Relaxed structures: Fe

The amount of Ni in strained Fe was varied, by putting it in place of one Fe atom in cells of 32, 16 and 8 atoms. In each cell the atoms and the lattice normal to the strained plane relaxed.

Fe (I4/mmm), under +3% of biaxial strain in the (001) plane, spin-polarized, relaxed in PBE (VASP):
{"group": "I4/mmm", "cell": {"a": 2.914, "c": 2.749}, "sites": [["Fe", "2a", 0, 0, 0]]}

Ni substituting for Fe in Fe (I4/mmm), under +3% of biaxial strain in the (001) plane, 3.12% Ni, spin-polarized, relaxed in PBE (VASP):
{"group": "I4/mmm", "cell": {"a": 8.241, "c": 11.057}, "sites": [["Fe", "2b", 0, 0, 0.5], ["Fe", "4c", 0, 0.5, 0], ["Fe", "4d", 0, 0.5, 0.25], ["Fe", "4e", 0, 0, 0.2497], ["Fe", "8f", 0.25, 0.25, 0.25], ["Fe", "8h", 0.2499, 0.2499, 0.5], ["Fe", "16n", 0, 0.2496, 0.375], ["Fe", "16n", 0, 0.2507, 0.1253], ["Ni", "2a", 0, 0, 0]]}

Ni substituting for Fe in Fe (I4/mmm), under +3% of biaxial strain in the (001) plane, 6.25% Ni, spin-polarized, relaxed in PBE (VASP):
{"group": "I4/mmm", "cell": {"a": 5.827, "c": 11.107}, "sites": [["Fe", "2b", 0, 0, 0.5], ["Fe", "4c", 0, 0.5, 0], ["Fe", "4d", 0, 0.5, 0.25], ["Fe", "4e", 0, 0, 0.2484], ["Fe", "16m", 0.2483, 0.2483, 0.3747], ["Ni", "2a", 0, 0, 0]]}

Ni substituting for Fe in Fe (I4/mmm), under +3% of biaxial strain in the (001) plane, 12.5% Ni, spin-polarized, relaxed in PBE (VASP):
{"group": "I4/mmm", "cell": {"a": 5.827, "c": 5.585}, "sites": [["Fe", "2b", 0, 0, 0.5], ["Fe", "4c", 0, 0.5, 0], ["Fe", "8f", 0.25, 0.25, 0.25], ["Ni", "2a", 0, 0, 0]]}
